KNdVO4 (Pbcm)

The starting structure is that of NaGdTiO4 (Pbcm), with Gd replaced by Nd, Ti replaced by V, and Na replaced by K.

VASP relaxed the atoms and the lattice in PBE+U, with PBE PAW potentials (O, K_sv, V_pv, Nd_3), a 520 eV cutoff, Gaussian smearing of 0.05 eV, U = 3.25 eV on V d and 2×4×4 k-points along the computed cell's own vectors. r2SCAN was run once at that geometry, with no U, from the same starting spins. The spins are collinear and spin–orbit coupling is left out, so no moment has an orbital part. An atom's moment is the part within a sphere round it, so the atoms' moments needn't add up to the cell's. In a test, such moments on V to Ni lay typically 0.2 to 0.4 μB from measured ordered moments. In a test, a search of spin orders like the one below ended with antiparallel spins for three in four known antiferromagnets, and with parallel ones for seven in eight ferromagnets.

Computing times, on virtual CPUs of a shared server
Method | k-points | Work | Runs | Total CPU time
PBE+U (VASP) | 2×4×4 | 1 cell of 28 atoms, relaxed | 6 | 7.1 h
r2SCAN (VASP) | 2×4×4 | 1 cell of 28 atoms, fixed geometry | 1 | 92 min
A total includes any relaxation, mostly from another method's geometry, and further runs for band edges, spin states, other properties or references, whose cells and meshes can differ.

The 4f electrons of Nd are frozen in the core, as in Nd³⁺, so no computed moment includes theirs. By Hund's rules the free ion has 3.27 μB, from spin and orbit together, and a crystal's field can lower that. The PBE+U formation energy is against the pure elements, each relaxed by the same method but with no U on V. It includes the fitted corrections of Wang et al. (2021) that the Materials Project uses: −0.687 eV for each O and −1.700 eV for each V. In a test on known compounds, such values lay typically 0.05 eV per atom from measured enthalpies, and over 0.18 in one case of ten. It doesn't show whether the crystal is stable against other compounds.

Net spin moment of the 28-atom cell, without the 4f electrons of Nd: PBE+U gives 0.00 μB, r2SCAN gives 0.00 μB
Formation energy: PBE+U gives −2.923 eV/atom
Volume: PBE+U gives 14.18 Å³ per atom

In PBE+U the state given has antiparallel spins that cancel, and a gap at the computed k-points. Its spins started with sizes of 3 μB on V. The crystal was first relaxed from a start with parallel spins, and two other patterns of signs were then tried at that geometry. The lower lay 40 meV per atom of V below the first state, so it was relaxed in its turn and is the one given. The first had parallel spins, with a net moment of 4.00 μB for this cell. An order that wasn't tried may lie lower. The relaxation kept the symmetry of the atoms and their starting spins. Any distortions of under 0.02 Å were then averaged out.

The crystal is orthorhombic (Pbcm). Its 28-atom cell in fractional coordinates:
a, b, c = 12.971, 5.555, 5.51 Å; α, β, γ = 90°, 90°, 90°
O 0.7867 0.75 0
O 0.2133 0.25 0.5
O 0.2133 0.25 0
O 0.7867 0.75 0.5
O 0.2296 0.75 0
O 0.7704 0.25 0.5
O 0.7704 0.25 0
O 0.2296 0.75 0.5
O 0.9287 0.0403 0.75
O 0.0713 0.5403 0.75
O 0.0713 0.9597 0.25
O 0.9287 0.4597 0.25
O 0.6178 0.9806 0.75
O 0.3822 0.4806 0.75
O 0.3822 0.0194 0.25
O 0.6178 0.5194 0.25
K 0.3994 0.9889 0.75
K 0.6006 0.4889 0.75
K 0.6006 0.0111 0.25
K 0.3994 0.5111 0.25
V 0.7515 0.9961 0.75
V 0.2485 0.4961 0.75
V 0.2485 0.0039 0.25
V 0.7515 0.5039 0.25
Nd 0.1066 0.9839 0.75
Nd 0.8934 0.4839 0.75
Nd 0.8934 0.0161 0.25
Nd 0.1066 0.5161 0.25

Spin moments in μB, without the 4f electrons of Nd, in the same order of atoms:
PBE+U: 0.00 0.00 0.00 0.00 0.00 0.00 0.00 0.00 0.00 0.00 0.00 0.00 −0.07 −0.07 0.07 0.07 0.00 0.00 0.00 0.00 1.00 1.00 −1.00 −1.00 0.00 0.00 0.00 0.00
r2SCAN: 0.00 0.00 0.00 0.00 0.00 0.00 0.00 0.00 −0.01 −0.01 0.01 0.01 −0.08 −0.08 0.08 0.08 0.00 0.00 0.00 0.00 0.95 0.95 −0.95 −0.95 0.00 0.00 0.00 0.00